Relaxed structures: MoN

One point defect at a time was put into MoN: N vacancy; C interstitial; B interstitial. The perfect cell has 24 atoms. Its lattice was held, and the atoms relaxed.

MoN (Pm-3m), relaxed in r2SCAN+SOC:
{"group": "Pm-3m", "cell": {"a": 4.094}, "sites": [["Mo", "3c", 0, 0.5, 0.5], ["N", "3d", 0, 0, 0.5]]}

A neutral N vacancy in MoN (Pm-3m), 24-atom cell, relaxed in r2SCAN:
{"group": "I4/mmm", "cell": {"a": 8.188, "c": 8.188}, "sites": [["Mo", "8f", 0.25, 0.25, 0.25], ["Mo", "8i", 0, 0.2603, 0], ["Mo", "8j", 0, 0.2473, 0.5], ["N", "2b", 0, 0, 0.5], ["N", "4c", 0, 0.5, 0], ["N", "16n", 0, 0.2489, 0.2485]]}

A neutral N vacancy in MoN (Pm-3m), 24-atom cell, relaxed in PBEsol:
{"group": "I4/mmm", "cell": {"a": 8.148, "c": 8.148}, "sites": [["Mo", "8f", 0.25, 0.25, 0.25], ["Mo", "8i", 0, 0.2594, 0], ["Mo", "8j", 0, 0.2476, 0.5], ["N", "2b", 0, 0, 0.5], ["N", "4c", 0, 0.5, 0], ["N", "16n", 0, 0.2489, 0.2486]]}

A neutral N vacancy in MoN (Pm-3m), 24-atom cell, relaxed in r2SCAN+SOC:
{"group": "I4/mmm", "cell": {"a": 8.188, "c": 8.188}, "sites": [["Mo", "8f", 0.25, 0.25, 0.25], ["Mo", "8i", 0, 0.2602, 0], ["Mo", "8j", 0, 0.2473, 0.5], ["N", "2b", 0, 0, 0.5], ["N", "4c", 0, 0.5, 0], ["N", "16n", 0, 0.2489, 0.2485]]}

A neutral C interstitial in MoN (Pm-3m), 24-atom cell, relaxed in r2SCAN:
{"group": "Im-3m", "cell": {"a": 8.188}, "sites": [["C", "2a", 0, 0, 0], ["Mo", "12d", 0, 0.25, 0.5], ["Mo", "12e", 0, 0, 0.2573], ["N", "24h", 0, 0.2515, 0.2515]]}

A neutral C interstitial in MoN (Pm-3m), 24-atom cell, relaxed in PBEsol:
{"group": "Im-3m", "cell": {"a": 8.148}, "sites": [["C", "2a", 0, 0, 0], ["Mo", "12d", 0, 0.25, 0.5], ["Mo", "12e", 0, 0, 0.2566], ["N", "24h", 0, 0.2515, 0.2515]]}

A neutral C interstitial in MoN (Pm-3m), 24-atom cell, relaxed in r2SCAN+SOC:
{"group": "Im-3m", "cell": {"a": 8.188}, "sites": [["C", "2a", 0, 0, 0], ["Mo", "12d", 0, 0.25, 0.5], ["Mo", "12e", 0, 0, 0.2573], ["N", "24h", 0, 0.2515, 0.2515]]}

A neutral B interstitial in MoN (Pm-3m), 24-atom cell, relaxed in r2SCAN:
{"group": "R3m", "cell": {"a": 11.58, "c": 7.091}, "sites": [["B", "3a", 0, 0, 0.1325], ["Mo", "9b", 0.0817, 0.1634, 0.6776], ["Mo", "9b", 0.1822, 0.0911, 0.3586], ["Mo", "18c", 0.0824, 0.4139, 0.6688], ["N", "9b", 0.0722, 0.1443, 0.161], ["N", "9b", 0.1696, 0.0848, 0.839], ["N", "18c", 0.0003, 0.2519, 0.5104]]}

A neutral B interstitial in MoN (Pm-3m), 24-atom cell, relaxed in PBEsol:
{"group": "R3m", "cell": {"a": 11.523, "c": 7.056}, "sites": [["B", "3a", 0, 0, 0.1297], ["Mo", "9b", 0.0822, 0.1645, 0.6781], ["Mo", "9b", 0.1785, 0.0893, 0.3579], ["Mo", "18c", 0.0823, 0.4132, 0.6699], ["N", "9b", 0.073, 0.146, 0.1593], ["N", "9b", 0.1694, 0.0847, 0.8393], ["N", "18c", 0.0822, 0.4151, 0.1773]]}

A neutral B interstitial in MoN (Pm-3m), 24-atom cell, relaxed in r2SCAN+SOC:
{"group": "R3m", "cell": {"a": 11.58, "c": 7.091}, "sites": [["B", "3a", 0, 0, 0.1324], ["Mo", "9b", 0.0817, 0.1634, 0.6775], ["Mo", "9b", 0.1822, 0.0911, 0.3586], ["Mo", "18c", 0.0824, 0.4139, 0.6687], ["N", "9b", 0.0722, 0.1443, 0.1611], ["N", "9b", 0.1696, 0.0848, 0.839], ["N", "18c", 0.0003, 0.2519, 0.5104]]}
